Cubic PbSrFeBiO6 from first principles

PbSrFeBiO6 was built from BaSrFeBiO6 (F-43m) by replacing Ba by Pb.

Method
The geometry is from PBEsol (VASP, 520 eV cutoff) under symmetry constraints. Values from the machine-learned potential CHGNet 0.3.0 follow a separate relaxation.

Computing times, on virtual CPUs of a shared server
Method | k-points | One run
PBEsol (VASP) | 7×7×7 | 4.4 min on 1 CPU
r2SCAN (VASP) | 7×7×7 | 4.3 min on 2 CPUs
CHGNet 0.3.0 | n/a | under 1 s on 1 CPU
One run is the wall time to compute the 10-atom cell from scratch, at fixed geometry with those k-points, plus any analysis of its bands, orbitals and charges, which differs between methods.

A machine-learned potential finds that this structure, once disturbed, distorts and gains at least 48 meV per atom. PBEsol often misses the gap of magnetic compounds like this one. Bulk PbSrFeBiO6 was computed with parallel spins. At its relaxed geometry under PBEsol, one antiparallel start ends about 45 meV per magnetic atom lower, so the moment, gap and stability given are not the ground state's.

Properties
Property | Method and value
Formation energy (eV/atom) | PBEsol gives −1.519
Spin moment per atom (μB) | PBEsol gives 0.29
Volume per atom (Å³) | PBEsol gives 13.42, CHGNet 0.3.0 gives 13.99

It has no band gap in PBEsol, and the states at the Fermi level are mainly Fe d and O p.

Stability
At 0 K, CHGNet 0.3.0 finds it unstable, with imaginary vibration at the zone centre (down to 176i cm⁻¹).

Structure
data_PbSrFeBiO6
_symmetry_space_group_name_H-M 'F-43m'
_symmetry_Int_Tables_number 216
_cell_length_a 8.128
_cell_length_b 8.128
_cell_length_c 8.128
_cell_angle_alpha 90
_cell_angle_beta 90
_cell_angle_gamma 90
loop_
_atom_site_label
_atom_site_fract_x
_atom_site_fract_y
_atom_site_fract_z
O1 0 0 0.2711
Fe1 0 0 0.5
Sr1 0.25 0.25 0.25
Pb1 0.25 0.25 0.75
Bi1 0 0 0